Relaxed structures: Y3Sc2

One point defect at a time was put into Y3Sc2: Sc vacancy; Y-on-Sc antisite; Y vacancy (next to 3 Sc and 9 Y). The perfect cell has 35 atoms. Its lattice was held, and the atoms relaxed.

A neutral Sc vacancy in Y3Sc2 (R-3m), 35-atom cell, relaxed in r2SCAN:
{"group": "R3", "cell": {"a": 9.248, "c": 42.174}, "sites": [["Sc", "3a", 0, 0, 0.1143], ["Sc", "9b", 0.036, 0.2232, 0.9818], ["Sc", "9b", 0.0438, 0.2385, 0.7797], ["Sc", "9b", 0.145, 0.715, 0.1124], ["Sc", "9b", 0.1475, 0.7054, 0.3157], ["Y", "3a", 0, 0, 0.5104], ["Y", "3a", 0, 0, 0.7145], ["Y", "3a", 0, 0, 0.9168], ["Y", "9b", 0.0465, 0.2404, 0.38], ["Y", "9b", 0.0483, 0.2382, 0.5829], ["Y", "9b", 0.0489, 0.238, 0.1792], ["Y", "9b", 0.1401, 0.7146, 0.9179], ["Y", "9b", 0.1406, 0.7118, 0.5112], ["Y", "9b", 0.1428, 0.7147, 0.7154]]}

A neutral Sc vacancy in Y3Sc2 (R-3m), 35-atom cell, relaxed in PBEsol:
{"group": "R3", "cell": {"a": 9.034, "c": 41.27}, "sites": [["Sc", "3a", 0, 0, 0.886], ["Sc", "9b", 0.0397, 0.8141, 0.3513], ["Sc", "9b", 0.048, 0.811, 0.5539], ["Sc", "9b", 0.1393, 0.4284, 0.8868], ["Sc", "9b", 0.1459, 0.4416, 0.6849], ["Y", "3a", 0, 0, 0.0835], ["Y", "3a", 0, 0, 0.2856], ["Y", "3a", 0, 0, 0.4887], ["Y", "9b", 0.0453, 0.8074, 0.1546], ["Y", "9b", 0.0478, 0.8079, 0.7495], ["Y", "9b", 0.0484, 0.8101, 0.9516], ["Y", "9b", 0.1408, 0.427, 0.2864], ["Y", "9b", 0.1437, 0.4286, 0.4874], ["Y", "9b", 0.144, 0.4285, 0.0841]]}

A neutral Y-on-Sc antisite in Y3Sc2 (R-3m), 35-atom cell, relaxed in r2SCAN:
{"group": "R3", "cell": {"a": 9.248, "c": 42.174}, "sites": [["Sc", "3a", 0, 0, 0.113], ["Sc", "9b", 0.0455, 0.2341, 0.982], ["Sc", "9b", 0.0487, 0.2385, 0.7799], ["Sc", "9b", 0.1426, 0.7142, 0.1134], ["Sc", "9b", 0.1447, 0.712, 0.3155], ["Y", "3a", 0, 0, 0.3157], ["Y", "3a", 0, 0, 0.5114], ["Y", "3a", 0, 0, 0.715], ["Y", "3a", 0, 0, 0.9165], ["Y", "9b", 0.0456, 0.2378, 0.5838], ["Y", "9b", 0.0478, 0.2382, 0.1777], ["Y", "9b", 0.0481, 0.2407, 0.3822], ["Y", "9b", 0.1405, 0.7146, 0.9161], ["Y", "9b", 0.1412, 0.7123, 0.7143], ["Y", "9b", 0.1429, 0.7146, 0.5112]]}

A neutral Y-on-Sc antisite in Y3Sc2 (R-3m), 35-atom cell, relaxed in PBEsol:
{"group": "R3", "cell": {"a": 9.034, "c": 41.27}, "sites": [["Sc", "3a", 0, 0, 0.8867], ["Sc", "9b", 0.0456, 0.8111, 0.3514], ["Sc", "9b", 0.0478, 0.8093, 0.5531], ["Sc", "9b", 0.1432, 0.4283, 0.8865], ["Sc", "9b", 0.1444, 0.4322, 0.6849], ["Y", "3a", 0, 0, 0.0839], ["Y", "3a", 0, 0, 0.2852], ["Y", "3a", 0, 0, 0.4881], ["Y", "3a", 0, 0, 0.6846], ["Y", "9b", 0.0463, 0.8085, 0.9523], ["Y", "9b", 0.0479, 0.8097, 0.1549], ["Y", "9b", 0.048, 0.8075, 0.7509], ["Y", "9b", 0.1411, 0.4264, 0.2847], ["Y", "9b", 0.1418, 0.4288, 0.0834], ["Y", "9b", 0.1429, 0.4284, 0.4883]]}

A neutral Y vacancy (next to 3 Sc and 9 Y) in Y3Sc2 (R-3m), 35-atom cell, relaxed in r2SCAN:
{"group": "R3", "cell": {"a": 9.248, "c": 42.174}, "sites": [["Sc", "3a", 0, 0, 0.5425], ["Sc", "3a", 0, 0, 0.7443], ["Sc", "9b", 0.0456, 0.2378, 0.4104], ["Sc", "9b", 0.0527, 0.2385, 0.2085], ["Sc", "9b", 0.1441, 0.7152, 0.7436], ["Sc", "9b", 0.1445, 0.7153, 0.5412], ["Y", "3a", 0, 0, 0.1425], ["Y", "3a", 0, 0, 0.3441], ["Y", "9b", 0.0424, 0.2341, 0.6067], ["Y", "9b", 0.0466, 0.2391, 0.013], ["Y", "9b", 0.0494, 0.2377, 0.8105], ["Y", "9b", 0.142, 0.7127, 0.1424], ["Y", "9b", 0.1439, 0.7171, 0.3458], ["Y", "9b", 0.145, 0.7166, 0.9401]]}

A neutral Y vacancy (next to 3 Sc and 9 Y) in Y3Sc2 (R-3m), 35-atom cell, relaxed in PBEsol:
{"group": "R3", "cell": {"a": 9.034, "c": 41.27}, "sites": [["Sc", "3a", 0, 0, 0.2559], ["Sc", "3a", 0, 0, 0.4575], ["Sc", "9b", 0.0481, 0.8102, 0.9232], ["Sc", "9b", 0.0482, 0.8102, 0.1253], ["Sc", "9b", 0.1406, 0.4285, 0.2564], ["Sc", "9b", 0.1471, 0.428, 0.458], ["Y", "3a", 0, 0, 0.6559], ["Y", "3a", 0, 0, 0.8574], ["Y", "9b", 0.0463, 0.8086, 0.524], ["Y", "9b", 0.0492, 0.8111, 0.7261], ["Y", "9b", 0.0504, 0.8111, 0.3214], ["Y", "9b", 0.1422, 0.4283, 0.6543], ["Y", "9b", 0.1424, 0.4311, 0.0595], ["Y", "9b", 0.1441, 0.429, 0.8564]]}
